Crystal record: Li2SiGeO5 (Cc)

This crystal was modelled from Li2Si2O5 (Ccc2) by replacing 50% of the Si by Ge in an ordered pattern.

Method
We optimised the atoms and lattice with plane-wave LDA in VASP, keeping the symmetry. We then ran the hybrid HSE06@PBE (GPAW) on the result. For comparison we relaxed it with the machine-learned potential SevenNet-0+D3(BJ).

Computing times, on virtual CPUs of a shared server
Method | k-points | One run
LDA (VASP) | 4×4×5 | not given
LAK (VASP) | 4×4×5 | not given
HSE06@PBE (GPAW) | 2×2×3 | 2.8 min on 4 CPUs
SevenNet-0+D3(BJ) | n/a | under 1 s on 1 CPU
One run is the wall time to compute the 18-atom cell from scratch, at fixed geometry with those k-points, plus any analysis of its bands, orbitals and charges, which differs between methods.

Structure
The crystal is monoclinic (Cc). Its primitive cell in POSCAR format:
Li2SiGeO5
1.0
-2.9027 -7.4396 0.0048
-2.9027 7.4396 0.0048
0.0079 0 -4.8151
Li O Ge Si
4 10 2 2
Direct
0.0901 0.2029 0.5954
0.2029 0.0901 0.0954
0.7898 0.8999 0.1
0.8999 0.7898 0.6
0.7623 0.8986 0.4918
0.8986 0.7623 0.9918
0.5112 0.9987 0.5186
0.223 0.0884 0.4878
0.9987 0.5112 0.0186
0.5345 0.2645 0.9547
0.2645 0.5345 0.4547
0.7503 0.4802 0.4335
0.4802 0.7503 0.9335
0.0884 0.223 0.9878
0.1943 0.4901 0.0948
0.4901 0.1943 0.5948
0.8052 0.5162 0.0961
0.5162 0.8052 0.5961

Properties
Property | LDA | HSE06@PBE | SevenNet-0+D3(BJ)
Band gap (eV) | 4.22 | 6.25 | n/a
Formation energy (eV/atom) | −2.558 | n/a | −2.322
Volume per atom (Å³) | 11.55 | n/a | 12.01
Bulk modulus (GPa) | n/a | n/a | 71

In LDA the gap is indirect; the valence edge is mainly O p.

Stability
At 0 K, SevenNet-0+D3(BJ) finds no imaginary vibration in a supercell of 36 atoms. Its LDA energy of mixing from Li2Si2O5 and Li2Ge2O5 in the Ccc2 structure is +4 meV/atom.